Computed properties of Ca2Au4GaGe3 (P-4m2)

Ca2Au4GaGe3 was modelled from Ba2Au4GaGe3 (P-4m2) by replacing Ba by Ca.

Method
PBEsol: plane-wave DFT (VASP), gave the structure
MACE-MPA-0: machine-learned potential, relaxed for itself

Computing times, on virtual CPUs of a shared Intel Xeon server
Method | k-points | One run
PBEsol (VASP) | 7×7×3 | 84 s on 4 CPUs
MS-B86bl (VASP) | 7×7×3 | 7.1 min on 1 CPU
r2SCAN (VASP) | 7×7×3 | 74 s on 8 CPUs
MACE-MPA-0 | n/a | under 1 s on 1 CPU
One run is the wall time to compute the 10-atom cell from scratch, at fixed geometry with those k-points, plus any analysis of its bands, orbitals and charges, which differs between methods.

The density of states is a broadened average over interpolated bands, and can be 20% or more from the value at the Fermi level itself.

Structure
The crystal is tetragonal, P-4m2 (No. 115), with a = 4.286 Å, c = 10.886 Å. Its sites are Ga 1c (1/2, 1/2, 1/2); Ge 1d (0, 0, 1/2), 2g (1/2, 0, 0.1354); Ca 2g (0, 1/2, 0.2418); Au 1a (0, 0, 0), 1b (1/2, 1/2, 0), 2g (1/2, 0, 0.3627).

Properties
Property | PBEsol | MACE-MPA-0
Formation energy (eV/atom) | −0.516 | −0.483
Volume per atom (Å³) | 20.00 | 21.25
Bulk modulus (GPa) | n/a | 70
Density of states at E_F (states/eV per atom) | 0.40 | n/a

It has no band gap in PBEsol.

Stability
At 0 K, MACE-MPA-0 finds no imaginary vibration in a supercell of 40 atoms.